Crystal record: La2MnCo3As4 (P-4m2)

The starting structure is a calculated one from the Alexandria database (agm004538106). The last r2SCAN run on this cell left a force of 0.18 eV/Å, so it isn't at rest in the electronic state that this run found.

VASP relaxed the cell in r2SCAN, with PBE PAW potentials (Mn_pv, Co, As, La), a 500 eV cutoff, Gaussian smearing of 0.1 eV. A copy was also relaxed with PBEsol (VASP) and the machine-learned potential SevenNet-0.

Computing times, on virtual CPUs of a shared AMD EPYC server
Method | k-points | One run
r2SCAN (VASP) | 8×8×4 | not given
r2SCAN (GPAW) | 8×8×4 | 9.5 min on 8 CPUs
PBEsol (VASP) | 8×8×4 | not given
SevenNet-0 | n/a | under 1 s on 1 CPU
PBEsol+DMFT (w2dynamics) | 8×8×4 | not given
One run is the wall time to compute the 10-atom cell from scratch, at fixed geometry with those k-points, plus any analysis of its bands, orbitals and charges, which differs between methods. DMFT's k-points and times are for primitive cells, which can have fewer atoms, and one run covers its bands and all the iterations of its loop.

r2SCAN tends to overstate a metal's moments. The formation energy's elemental references include antiferromagnetic fcc Mn. The density of states is a broadened average over interpolated bands, and can be 20% or more from the value at the Fermi level itself. The spins were started parallel, and another order may lie lower.

Property | Method and value
Formation energy (eV/atom) | r2SCAN gives −0.800, PBEsol gives −0.783, SevenNet-0 gives −0.766
Spin moment per atom (μB) | r2SCAN gives 0.52, PBEsol gives 0.29
Volume per atom (Å³) | r2SCAN gives 17.45, PBEsol gives 16.51, SevenNet-0 gives 17.29
Bulk modulus (GPa) | SevenNet-0 gives 103
Density of states at E_F (states/eV per atom) | r2SCAN gives 0.49, PBEsol gives 0.67

It has no band gap in r2SCAN, and the states at the Fermi level are mainly Co d. In GPAW, r2SCAN gives a density of states at E_F of 0.57 states/eV per atom. The hybrid HSE06 in the program VASP has no result, as it failed a test of convergence. Dynamical mean-field theory (PBEsol+DMFT in w2dynamics; U = 7.3 eV and J = 0.88 eV on Co d; U = 6 eV and J = 0.76 eV on Mn d; a static U of 2 eV on As p; no 4f states) describes the paramagnet at 600 K. Such results depend on U and J, and some true Mott insulators stay metals. The paramagnet is a bad metal, in which d electrons of Mn scatter too strongly to form quasiparticles, so it has no mass enhancement. It has unscreened d moments of up to 3.4 μB.

At 0 K, SevenNet-0 finds no imaginary vibration in a supercell of 40 atoms.

The crystal is tetragonal, P-4m2 (No. 115), with a = 4.207 Å, c = 9.860 Å. Its sites are Mn 1a (0, 0, 0); Co 1b (1/2, 1/2, 0), 2g (1/2, 0, 0.393); As 1c (1/2, 1/2, 1/2), 1d (0, 0, 1/2), 2g (1/2, 0, 0.146); La 2g (0, 1/2, 0.264).